Computed properties of Ti3Ir2NiZn2Si (Amm2)

This crystal was modelled from Ti3Ir2NiGa3 (P-62m) by replacing 33.3% of the Ga by Si in an ordered pattern, then replacing Ga by Zn.

Method
Structure relaxed by r2SCAN in our DFT code. Relaxed separately: PBEsol (our DFT code) and the machine-learned potential SevenNet-l3i5.

Computing times, on virtual CPUs of a shared AMD EPYC server
Method | k-points | One run
r2SCAN (our DFT code) | 5×5×11 | 74 s on 1 CPU
r2SCAN (VASP) | 5×5×11 | not given
PBEsol (our DFT code) | 5×5×11 | 52 s on 1 CPU
r2SCAN (our DFT code, second run) | 5×5×11 | 45 s on 1 CPU
SevenNet-l3i5 | n/a | under 1 s on 1 CPU
One run is the wall time to compute the 9-atom cell from scratch, at fixed geometry with those k-points, plus any analysis of its bands, orbitals and charges, which differs between methods.

The properties listed below are for a state with no moment on Ni. The density of states is a broadened average over interpolated bands, and can be 20% or more from the value at the Fermi level itself.

Structure
Orthorhombic, Amm2 (No. 38), with a = 2.960 Å, b = 12.212 Å, c = 7.076 Å
Ti 2a (0, 0, 0.380), 4d (0, 0.3051, 0.311)
Ni 2a (0, 0, 0.978)
Si 2b (1/2, 0, 0.732)
Zn 4e (1/2, 0.1350, 0.136)
Ir 4e (1/2, 0.3382, 0.008)

Properties
Method | Formation energy (eV/atom) | Volume per atom (Å³) | Bulk modulus (GPa) | Density of states at E_F (states/eV per atom)
r2SCAN | −0.705 | 14.21 | n/a | 0.50
PBEsol | −0.672 | 13.97 | n/a | 0.57
SevenNet-l3i5 | −0.709 | 14.37 | 163 | n/a

It has no band gap in r2SCAN.

Stability
At 0 K, SevenNet-l3i5 finds no imaginary vibration in a supercell of 36 atoms.